Trigonal TiNbCN from first principles

This crystal was derived from TiMoCN (P-3m1; itself made from MoN by substitution) by replacing Mo by Nb.

How was it computed?
The geometry is from r2SCAN (our DFT code, 500 eV cutoff) under symmetry constraints. Values from PBEsol (our DFT code) follow a separate relaxation.

Computing times, on virtual CPUs of a shared AMD EPYC server
Method | k-points | One run
r2SCAN (our DFT code) | 16×16×4 | 52 s on 1 CPU
PBEsol (our DFT code) | 16×16×4 | 30 s on 1 CPU
revTPSS (VASP) | 16×16×4 | not given
r2SCAN-L (VASP) | 16×16×4 | not given
HSE06 (our DFT code) | 13×13×3 | 32 s on 4 CPUs
HSE12 (our DFT code) | 13×13×3 | 40 s on 4 CPUs
One run is the wall time to compute the 8-atom cell from scratch, at fixed geometry with those k-points, plus any analysis of its bands, orbitals and charges, which differs between methods.

The formation energy's elemental references include diamond-cubic C. The resistivity is only the part that phonons cause in a perfect, ordered crystal, by the Boltzmann equation with harmonic phonons and no thermal expansion. In tests, half of 74 compounds measured 1.1 to 2 times r2SCAN's value, or 1.2 to 2.1 times PBEsol's, in part from their defects. A quarter measured more, carbides often several times as much, and a few about a third less than was computed. The mean over directions is the inverse of the mean conductivity, and is near a polycrystal's value.

What does the calculation predict?
Property | r2SCAN | PBEsol
Formation energy (eV/atom) | −1.015 | −0.949
Volume per atom (Å³) | 10.75 | 10.53
Resistivity from phonons at 300 K (mean over directions), in μΩ cm | n/a | 50.8
Bulk modulus (GPa) | n/a | 285

It has no band gap in r2SCAN, and the states at the Fermi level are mainly Ti d and Nb d. It has none in HSE06 or HSE12 either.

What is known of its stability?
At 0 K, r2SCAN finds no imaginary vibration in a supercell of 400 atoms.

Where are the atoms?
data_TiNbCN
_symmetry_space_group_name_H-M 'P-3m1'
_symmetry_Int_Tables_number 164
_cell_length_a 3.02
_cell_length_b 3.02
_cell_length_c 10.887
_cell_angle_alpha 90
_cell_angle_beta 90
_cell_angle_gamma 120
loop_
_atom_site_label
_atom_site_fract_x
_atom_site_fract_y
_atom_site_fract_z
C1 0.3333 0.6667 0.1233
N1 0.3333 0.6667 0.3875
Ti1 0 0 0.5
Ti2 0 0 0
Nb1 0 0 0.2502